Relaxed structures: Sr2WReO6

In Sr2WReO6, every Sr atom was replaced by Ca, Ba or Pb. Each began in the structure of Sr2WReO6, and the atoms and the lattice relaxed within its symmetry.

Sr2WReO6 (Fm-3m), unstable to distortion according to a learned potential, relaxed in PBEsol (VASP):
{"group": "Fm-3m", "cell": {"a": 7.928}, "sites": [["O", "24e", 0, 0, 0.2531], ["Re", "4a", 0, 0, 0], ["Sr", "8c", 0.25, 0.25, 0.25], ["W", "4b", 0, 0, 0.5]]}
